Relaxed structures: ZnCr2O4

One point defect at a time was put into ZnCr2O4: O vacancy; Cr vacancy; O interstitial. The perfect cell has 28 atoms. Its lattice was held, and the atoms relaxed.

ZnCr2O4 (I41/amd), spin-polarized, relaxed in r2SCAN (VASP):
{"group": "I4_1/amd", "origin": 2, "cell": {"a": 5.915, "c": 8.268}, "sites": [["Cr", "8d", 0, 0, 0.5], ["O", "16h", 0, 0.0242, 0.2591], ["Zn", "4a", 0, 0.25, 0.875]]}

A neutral O vacancy in ZnCr2O4 (I41/amd), 28-atom cell, spin-polarized, relaxed in r2SCAN (VASP):
27
Lattice="0 -4.1826 4.1826 0 -4.1826 -4.1826 8.2675 0 0" pbc="T T T"
Zn 4.141 -4.178 -4.178
O 0.967 -5.126 -3.238
O 7.319 -3.231 -3.231
Cr 7.254 -5.234 -3.115
Cr 1.039 -3.133 -3.133
O 5.276 -5.303 -3.004
O 3.03 -3.032 -3.032
Zn 6.203 -2.084 -2.084
Cr 7.254 -7.298 -1.052
O 5.276 -7.187 -1.121
O 1.08 -3.062 -1.142
Cr 1.018 -1.054 -1.054
O 3.014 -1.144 -1.144
Cr 5.227 -5.203 -1.02
Cr 3.09 -3.142 -1.04
O 0.967 -7.421 -0.944
O 3.202 -5.129 -0.946
O 5.096 -3.215 -0.923
O 7.297 -0.925 -0.925
Zn 8.082 -4.365 -0.182
O 3.189 -3.233 0.95
Cr 3.09 -5.223 1.041
O 5.096 -5.106 0.967
O 1.08 -5.324 1.121
Cr 5.18 -3.114 1.068
O 7.18 -3.032 1.15
Zn 2.074 -2.094 2.088

A neutral Cr vacancy in ZnCr2O4 (I41/amd), 28-atom cell, spin-polarized, relaxed in r2SCAN (VASP):
27
Lattice="0 -4.1826 4.1826 0 -4.1826 -4.1826 8.2675 0 0" pbc="T T T"
Zn 4.088 -4.196 -4.133
O 7.286 -3.238 -3.232
Cr 7.219 -5.225 -3.123
O 2.979 -3.136 -2.924
Zn 2.083 -6.235 -2.094
O 7.153 -5.334 -1.136
Cr 3.085 -3.194 -1.092
O 1.103 -3.057 -1.126
Cr 7.219 -7.323 -1.038
Cr 5.15 -5.232 -1.006
O 3.191 -5.026 -1.034
O 5.067 -3.228 -0.955
O 2.912 -1.215 -0.943
O 7.335 -0.945 -0.916
Zn 8.24 -4.179 0.04
O 5.267 -5.004 0.907
O 3.259 -3.045 0.888
O 0.928 -0.934 0.91
Cr 1.02 -7.29 1.053
Cr 5.07 -3.196 1.059
O 7.103 -3.018 1.157
O 5.243 -1.192 1.168
O 0.903 -5.378 1.281
Zn 6.198 -6.245 2.106
O 5.201 -3.059 3.05
Cr 1.101 -5.226 3.089
O 0.97 -3.235 3.226

A neutral O interstitial in ZnCr2O4 (I41/amd), 28-atom cell, spin-polarized, relaxed in r2SCAN (VASP):
29
Lattice="0 -4.1826 4.1826 0 -4.1826 -4.1826 8.2675 0 0" pbc="T T T"
Zn 3.889 -4.369 -3.882
O 7.268 -3.295 -3.252
O 0.951 -5.153 -3.178
Cr 0.979 -3.155 -3.075
O 2.917 -3.018 -2.913
Zn 2.089 -6.3 -2.022
O 7.084 -5.431 -1.133
O 1.062 -3.055 -1.091
O 2.999 -1.143 -1.1
Cr 5.078 -5.179 -1.026
O 5.061 -3.191 -1
Cr 3.048 -3.104 -0.975
Cr 1.032 -1.079 -0.994
O 1.01 -7.441 -0.881
O 3.091 -5.047 -0.898
O 7.361 -1.033 -0.934
O 4.584 -6.985 -0.663
Zn 8.245 -4.278 -0.029
O 5.064 -5.122 0.907
O 3.197 -3.231 0.998
Cr 5.211 -3.185 0.968
Cr 3.071 -5.212 1.095
O 7.205 -3.087 1.116
Cr 7.223 -1.102 1.057
O 1.081 -5.344 1.195
O 5.229 -1.222 1.194
Zn 6.187 -6.261 2.041
O 5.474 -3.672 2.814
Cr 7.324 -3.235 3.114

A neutral O interstitial in ZnCr2O4 (I41/amd), 28-atom cell, spin-polarized, relaxed in PBE (VASP):
29
Lattice="0 -4.2196 4.2196 0 -4.2196 -4.2196 8.3031 0 0" pbc="T T T"
Zn 3.905 -4.398 -3.917
O 7.299 -3.341 -3.29
O 0.954 -5.198 -3.219
Cr 0.981 -3.19 -3.109
O 2.927 -3.034 -2.925
Zn 2.101 -6.35 -2.042
O 7.108 -5.501 -1.151
O 1.063 -3.082 -1.113
O 3.013 -1.158 -1.111
Cr 5.087 -5.217 -1.025
O 5.083 -3.219 -1.005
Cr 3.06 -3.128 -0.98
Cr 1.032 -1.096 -1.006
O 1.03 -7.52 -0.886
O 3.095 -5.08 -0.893
O 7.389 -1.047 -0.937
O 4.634 -7.03 -0.645
Zn 8.272 -4.326 -0.035
O 5.084 -5.145 0.915
O 3.208 -3.264 1.002
Cr 5.234 -3.198 0.972
Cr 3.08 -5.252 1.109
O 7.241 -3.114 1.131
Cr 7.251 -1.121 1.066
O 1.08 -5.406 1.211
O 5.244 -1.232 1.22
Zn 6.21 -6.321 2.046
O 5.512 -3.679 2.818
Cr 7.371 -3.28 3.14
